Relaxed structures: HfZrN2

In HfZrN2, one Hf atom in 8 was replaced by V, Ta or W. All runs used one cell of 32 atoms, in which the atoms and the lattice relaxed.

V substituting for Hf in HfZrN2 (P4/mmm), 1 in 8, spin-polarized, relaxed in PBE (Quantum ESPRESSO):
{"group": "I4/mmm", "cell": {"a": 9.108, "c": 9.109}, "sites": [["Hf", "2b", 0, 0, 0.5], ["Hf", "4c", 0, 0.5, 0], ["Hf", "8h", 0.2484, 0.2484, 0], ["N", "4d", 0, 0.5, 0.25], ["N", "4e", 0, 0, 0.2488], ["N", "8f", 0.25, 0.25, 0.25], ["N", "8i", 0, 0.2486, 0], ["N", "8j", 0, 0.25, 0.5], ["V", "2a", 0, 0, 0], ["Zr", "16n", 0, 0.2487, 0.249]]}

Ta substituting for Hf in HfZrN2 (P4/mmm), 1 in 8, relaxed in PBE (Quantum ESPRESSO):
{"group": "I4/mmm", "cell": {"a": 9.123, "c": 9.122}, "sites": [["Hf", "2b", 0, 0, 0.5], ["Hf", "4c", 0, 0.5, 0], ["Hf", "8h", 0.2483, 0.2483, 0], ["N", "4d", 0, 0.5, 0.25], ["N", "4e", 0, 0, 0.2509], ["N", "8f", 0.25, 0.25, 0.25], ["N", "8i", 0, 0.2512, 0], ["N", "8j", 0, 0.25, 0.5], ["Ta", "2a", 0, 0, 0], ["Zr", "16n", 0, 0.2487, 0.2489]]}

W substituting for Hf in HfZrN2 (P4/mmm), 1 in 8, relaxed in PBE (Quantum ESPRESSO):
{"group": "I4/mmm", "cell": {"a": 9.113, "c": 9.112}, "sites": [["Hf", "2b", 0, 0, 0.5], ["Hf", "4c", 0, 0.5, 0], ["Hf", "8h", 0.2482, 0.2482, 0], ["N", "4d", 0, 0.5, 0.25], ["N", "4e", 0, 0, 0.2524], ["N", "8f", 0.25, 0.25, 0.25], ["N", "8i", 0, 0.2524, 0], ["N", "8j", 0, 0.2499, 0.5], ["W", "2a", 0, 0, 0], ["Zr", "16n", 0, 0.2486, 0.2488]]}
